Tetragonal Cr2CoAl3 from first principles

Cr2CoAl3 was built from Mn2CoAl3 (P4/mmm) by replacing Mn by Cr.

Method
Our DFT code relaxed the cell in r2SCAN, with our DFT code's soft PAW datasets, plane waves to 500 eV, Gaussian smearing of 0.1 eV. A copy was also relaxed with the hybrid HISS (our DFT code) and PBEsol (our DFT code).

Computing times, on virtual CPUs of a shared AMD EPYC server
Method | k-points | One run
r2SCAN (our DFT code) | 13×13×4 | 63 s on 1 CPU
PBEsol (our DFT code) | 13×13×4 | 40 s on 1 CPU
r2SCAN+SOC (VASP) | 13×13×4 | not given
MVS (VASP) | 13×13×4 | not given
r2SCAN (our DFT code, second run) | 13×13×4 | 39 s on 1 CPU
HISS (our DFT code) | 11×11×3 | 44 s on 6 CPUs
One run is the wall time to compute the 6-atom cell from scratch, at fixed geometry with those k-points, plus any analysis of its bands, orbitals and charges, which differs between methods.

r2SCAN tends to overstate a metal's moments. HISS tends to make a metal's bands too wide and its moments too large, so a GGA is often nearer to measurement. HISS is a doubly range-separated hybrid on PBE, with exact exchange only at middle range. Bulk Cr2CoAl3 was computed with parallel spins. At its relaxed geometry under PBEsol, the lower of two antiparallel starts ends about 85 meV per magnetic atom lower, so the moment, gap and stability given are not the ground state's. That test may not hold for r2SCAN, which finds much larger moments.

Structure
{"space_group": "P4/mmm (No. 123)", "abc_angstrom": [2.981, 2.981, 8.849], "angles": [90, 90, 90], "sites": [["Al", "1d", 0.5, 0.5, 0.5], ["Al", "2h", 0.5, 0.5, 0.1518], ["Cr", "2g", 0, 0, 0.3276], ["Co", "1a", 0, 0, 0]]}

Properties
Property | Method and value
Formation energy (eV/atom) | r2SCAN gives −0.236, PBEsol gives −0.149
Spin moment per atom (μB) | r2SCAN gives 1.06, HISS gives 1.42, PBEsol gives 0.80
Volume per atom (Å³) | r2SCAN gives 13.11, PBEsol gives 12.72
Bulk modulus (GPa) | PBEsol gives 139

It has no band gap in r2SCAN, and the states at the Fermi level are mainly Cr d and Co d. It has none in HISS either. The hybrid HSE06 in our DFT code has no result, as its electronic state failed the program's own checks.

Stability
At 0 K, r2SCAN finds no imaginary vibration at the zone centre, though the machine-learned potential MACE-MPA-0 finds it unstable, with imaginary vibration in a supercell of 24 atoms (down to 73i cm⁻¹).